Monoclinic La2BrCl3I2 from first principles

This crystal was derived from LaBr2I (P21/m) by replacing 75% of the Br by Cl in an ordered pattern.

r2SCAN: meta-GGA DFT (our DFT code), gave the structure
HSE06: hybrid DFT (Quantum ESPRESSO), at the r2SCAN geometry
PBEsol: plane-wave DFT (our DFT code), relaxed for itself

Computing times, on virtual CPUs of a shared AMD EPYC server
Method | k-points | One run
r2SCAN (our DFT code) | 3×5×3 | 64 s on 1 CPU
PBEsol (our DFT code) | 3×5×3 | 26 s on 1 CPU
r2SCAN+D4 (our DFT code) | 3×5×3 | 31 s on 1 CPU
HSE06 (Quantum ESPRESSO) | 2×3×2 | not given
One run is the wall time to compute the 8-atom cell from scratch, at fixed geometry with those k-points, plus any analysis of its bands, orbitals and charges, which differs between methods.

Spin-orbit coupling is left out of the properties listed below, though the crystal holds I. The formation energy's elemental references include the Br2 molecule and the I2 molecule.

The crystal is monoclinic, Pm (No. 6), with a = 7.604 Å, b = 4.507 Å, c = 8.008 Å, β = 113.6°. Its sites are Cl 1b (0.077, 1/2, 0.666), 1a (0.914, 0, 0.324), 1b (0.604, 1/2, 0.417); Br 1a (0.395, 0, 0.603); I 1b (0.771, 1/2, 0.936), 1a (0.243, 0, 0.066); La 1b (0.173, 1/2, 0.337), 1a (0.823, 0, 0.651).

At 0 K, r2SCAN finds no imaginary vibration at the zone centre. Its r2SCAN energy of mixing from LaBr2I and LaCl2I in the P21/m structure is +4 meV/atom.

Property | Method and value
Band gap (eV) | r2SCAN gives 3.03, HSE06 gives 4.11, PBEsol gives 2.68
Formation energy (eV/atom) | r2SCAN gives −2.454, PBEsol gives −2.216
Volume per atom (Å³) | r2SCAN gives 31.43, PBEsol gives 29.86
Mean static permittivity | r2SCAN gives 10.0, PBEsol gives 10.0
Bulk modulus (GPa) | PBEsol gives 31

In r2SCAN the gap is nearly direct; the valence edge is mainly I p; the conduction edge is mainly La f. LDA in the program GPAW has no result, as it didn't converge within the allowed steps.